Relaxed structures: Ge2SbAlTe5

In Ge2SbAlTe5 at 1 GPa, every Te atom was replaced by S or Se. Each began in the structure of Ge2SbAlTe5, and the atoms and the lattice relaxed at 1 GPa within its symmetry.

Ge2SbAlTe5 (P3m1), at 1 GPa, relaxed in rev-vdW-DF2 (VASP):
{"group": "P3m1", "cell": {"a": 4.158, "c": 16.702}, "sites": [["Al", "1a", 0, 0, 0.3191], ["Ge", "1b", "1/3", "2/3", 0.8995], ["Ge", "1c", "2/3", "1/3", 0.1076], ["Sb", "1a", 0, 0, 0.674], ["Te", "1a", 0, 0, 0.0091], ["Te", "1b", "1/3", "2/3", 0.2169], ["Te", "1b", "1/3", "2/3", 0.5693], ["Te", "1c", "2/3", "1/3", 0.4028], ["Te", "1c", "2/3", "1/3", 0.8018]]}

Ge2SbAlS5 (P3m1), at 1 GPa, relaxed in rev-vdW-DF2 (VASP):
{"group": "P3m1", "cell": {"a": 3.72, "c": 15.089}, "sites": [["Al", "1a", 0, 0, 0.3222], ["Ge", "1b", "1/3", "2/3", 0.9], ["Ge", "1c", "2/3", "1/3", 0.1106], ["S", "1a", 0, 0, 0.0102], ["S", "1b", "1/3", "2/3", 0.2214], ["S", "1b", "1/3", "2/3", 0.5712], ["S", "1c", "2/3", "1/3", 0.3934], ["S", "1c", "2/3", "1/3", 0.8003], ["Sb", "1a", 0, 0, 0.6707]]}

Ge2SbAlSe5 (P3m1), at 1 GPa, relaxed in rev-vdW-DF2 (VASP):
{"group": "P3m1", "cell": {"a": 3.89, "c": 15.709}, "sites": [["Al", "1a", 0, 0, 0.3217], ["Ge", "1b", "1/3", "2/3", 0.899], ["Ge", "1c", "2/3", "1/3", 0.1093], ["Sb", "1a", 0, 0, 0.6708], ["Se", "1a", 0, 0, 0.01], ["Se", "1b", "1/3", "2/3", 0.2212], ["Se", "1b", "1/3", "2/3", 0.5688], ["Se", "1c", "2/3", "1/3", 0.3988], ["Se", "1c", "2/3", "1/3", 0.8004]]}
